Crystal record: BaScSnF (P4/nmm)

BaScSnF was built from BaAlSiF (P4/nmm) by replacing Al by Sc, then replacing Si by Sn.

The geometry is from r2SCAN (VASP, 520 eV cutoff) under symmetry constraints. Single-point runs followed with the hybrid HSE06 (VASP). Values from PBEsol (GPAW) and the machine-learned potential SevenNet-0 follow a separate relaxation.

Computing times, on virtual CPUs of a shared Intel Xeon server
Method | k-points | One run
r2SCAN (VASP) | 5×5×3 | not given
PBEsol (GPAW) | 5×5×3 | 2.4 min on 2 CPUs
GLLB-SC (GPAW) | 5×5×3 | 3.2 min on 2 CPUs
B1WC (VASP) | 3×3×2 | not given
HSE06 (VASP) | 3×3×2 | not given
SevenNet-0 | n/a | under 1 s on 1 CPU
One run is the wall time to compute the 8-atom cell from scratch, at fixed geometry with those k-points, plus any analysis of its bands, orbitals and charges, which differs between methods.

The crystal is tetragonal (P4/nmm). Its primitive cell in extended XYZ format, in Å:
8
Lattice="4.8239 0 0 0 4.8239 0 0 0 9.5225" pbc="T T T"
F 0 0 4.761
F 2.412 2.412 4.761
Sc 0 0 0
Sc 2.412 2.412 0
Sn 2.412 0 7.896
Sn 0 2.412 1.627
Ba 2.412 0 3.534
Ba 0 2.412 5.988

Ba has 4 F at 2.71 Å.

Band gap (eV): r2SCAN gives 0.59, HSE06 gives 0.89, PBEsol gives 0.34
Formation energy (eV/atom): r2SCAN gives −1.989, PBEsol gives −1.777, SevenNet-0 gives −1.790
Volume per atom (Å³): r2SCAN gives 27.70, PBEsol gives 26.73, SevenNet-0 gives 27.58
Bulk modulus (GPa): r2SCAN gives 40, PBEsol gives 40, SevenNet-0 gives 54
Shear modulus (GPa): r2SCAN gives 21, PBEsol gives 21, SevenNet-0 gives 17
Debye temperature from elasticity (K): r2SCAN gives 229, PBEsol gives 226, SevenNet-0 gives 208
Highest TO phonon at Γ (cm⁻¹): PBEsol gives 224, SevenNet-0 gives 214

In r2SCAN the conduction edge is mainly Sc d.

At 0 K, PBEsol finds no imaginary vibration at the zone centre.